Relaxed structures: Mg3ZrPd4

One point defect at a time was put into Mg3ZrPd4: Pd-on-Mg antisite (8-fold site); Mg vacancy (14-fold site). The perfect cell has 32 atoms. Its lattice was held, and the atoms relaxed.

Mg3ZrPd4 (P4/mmm), relaxed in BEEF-vdW (VASP):
{"group": "P4/mmm", "cell": {"a": 3.188, "c": 13.517}, "sites": [["Mg", "1a", 0, 0, 0], ["Mg", "2g", 0, 0, 0.2399], ["Pd", "2h", 0.5, 0.5, 0.1197], ["Pd", "2h", 0.5, 0.5, 0.3627], ["Zr", "1b", 0, 0, 0.5]]}

A neutral Pd-on-Mg antisite (8-fold site) in Mg3ZrPd4 (P4/mmm), 32-atom cell, relaxed in r2SCAN (VASP):
{"group": "I4/mmm", "cell": {"a": 6.264, "c": 26.733}, "sites": [["Mg", "2b", 0, 0, 0.5], ["Mg", "4c", 0, 0.5, 0], ["Mg", "4e", 0, 0, 0.1165], ["Mg", "4e", 0, 0, 0.3798], ["Mg", "8g", 0, 0.5, 0.1195], ["Pd", "2a", 0, 0, 0], ["Pd", "16m", 0.2467, 0.2467, 0.44], ["Pd", "16m", 0.2482, 0.2482, 0.181], ["Zr", "4d", 0, 0.5, 0.25], ["Zr", "4e", 0, 0, 0.2503]]}

A neutral Pd-on-Mg antisite (8-fold site) in Mg3ZrPd4 (P4/mmm), 32-atom cell, relaxed in PBEsol (VASP):
{"group": "I4/mmm", "cell": {"a": 6.193, "c": 26.897}, "sites": [["Mg", "2b", 0, 0, 0.5], ["Mg", "4c", 0, 0.5, 0], ["Mg", "4e", 0, 0, 0.1176], ["Mg", "4e", 0, 0, 0.3795], ["Mg", "8g", 0, 0.5, 0.12], ["Pd", "2a", 0, 0, 0], ["Pd", "16m", 0.2479, 0.2479, 0.4399], ["Pd", "16m", 0.2485, 0.2485, 0.1815], ["Zr", "4d", 0, 0.5, 0.25], ["Zr", "4e", 0, 0, 0.2504]]}

A neutral Pd-on-Mg antisite (8-fold site) in Mg3ZrPd4 (P4/mmm), 32-atom cell, relaxed in BEEF-vdW (VASP):
{"group": "I4/mmm", "cell": {"a": 6.377, "c": 27.035}, "sites": [["Mg", "2b", 0, 0, 0.5], ["Mg", "4c", 0, 0.5, 0], ["Mg", "4e", 0, 0, 0.1165], ["Mg", "4e", 0, 0, 0.3788], ["Mg", "8g", 0, 0.5, 0.1201], ["Pd", "2a", 0, 0, 0], ["Pd", "16m", 0.2455, 0.2455, 0.4394], ["Pd", "16m", 0.2478, 0.2478, 0.1816], ["Zr", "4d", 0, 0.5, 0.25], ["Zr", "4e", 0, 0, 0.2503]]}

A neutral Mg vacancy (14-fold site) in Mg3ZrPd4 (P4/mmm), 32-atom cell, relaxed in r2SCAN (VASP):
{"group": "I4mm", "cell": {"a": 6.264, "c": 26.733}, "sites": [["Mg", "2a", 0, 0, 0.0004], ["Mg", "2a", 0, 0, 0.3795], ["Mg", "2a", 0, 0, 0.5043], ["Mg", "2a", 0, 0, 0.619], ["Mg", "2a", 0, 0, 0.8807], ["Mg", "4b", 0, 0.5, 0.0017], ["Mg", "4b", 0, 0.5, 0.1199], ["Mg", "4b", 0, 0.5, 0.3803], ["Pd", "8c", 0.2424, 0.2424, 0.0627], ["Pd", "8c", 0.2436, 0.2436, 0.1793], ["Pd", "8c", 0.2478, 0.2478, 0.8171], ["Pd", "8c", 0.2479, 0.2479, 0.4414], ["Zr", "2a", 0, 0, 0.2491], ["Zr", "2a", 0, 0, 0.7439], ["Zr", "4b", 0, 0.5, 0.2485]]}

A neutral Mg vacancy (14-fold site) in Mg3ZrPd4 (P4/mmm), 32-atom cell, relaxed in PBEsol (VASP):
{"group": "I4mm", "cell": {"a": 6.193, "c": 26.897}, "sites": [["Mg", "2a", 0, 0, 0.0001], ["Mg", "2a", 0, 0, 0.3785], ["Mg", "2a", 0, 0, 0.505], ["Mg", "2a", 0, 0, 0.6199], ["Mg", "2a", 0, 0, 0.8805], ["Mg", "4b", 0, 0.5, 0.002], ["Mg", "4b", 0, 0.5, 0.1206], ["Mg", "4b", 0, 0.5, 0.3796], ["Pd", "8c", 0.2413, 0.2413, 0.0633], ["Pd", "8c", 0.2421, 0.2421, 0.1794], ["Pd", "8c", 0.247, 0.247, 0.8165], ["Pd", "8c", 0.247, 0.247, 0.4412], ["Zr", "2a", 0, 0, 0.2496], ["Zr", "2a", 0, 0, 0.7438], ["Zr", "4b", 0, 0.5, 0.2481]]}

A neutral Mg vacancy (14-fold site) in Mg3ZrPd4 (P4/mmm), 32-atom cell, relaxed in BEEF-vdW (VASP):
{"group": "I4mm", "cell": {"a": 6.377, "c": 27.035}, "sites": [["Mg", "2a", 0, 0, 0.0007], ["Mg", "2a", 0, 0, 0.379], ["Mg", "2a", 0, 0, 0.5038], ["Mg", "2a", 0, 0, 0.6198], ["Mg", "2a", 0, 0, 0.88], ["Mg", "4b", 0, 0.5, 0.0016], ["Mg", "4b", 0, 0.5, 0.1205], ["Mg", "4b", 0, 0.5, 0.3796], ["Pd", "8c", 0.2439, 0.2439, 0.0627], ["Pd", "8c", 0.2442, 0.2442, 0.1804], ["Pd", "8c", 0.2481, 0.2481, 0.8166], ["Pd", "8c", 0.2483, 0.2483, 0.4408], ["Zr", "2a", 0, 0, 0.2494], ["Zr", "2a", 0, 0, 0.7448], ["Zr", "4b", 0, 0.5, 0.2484]]}
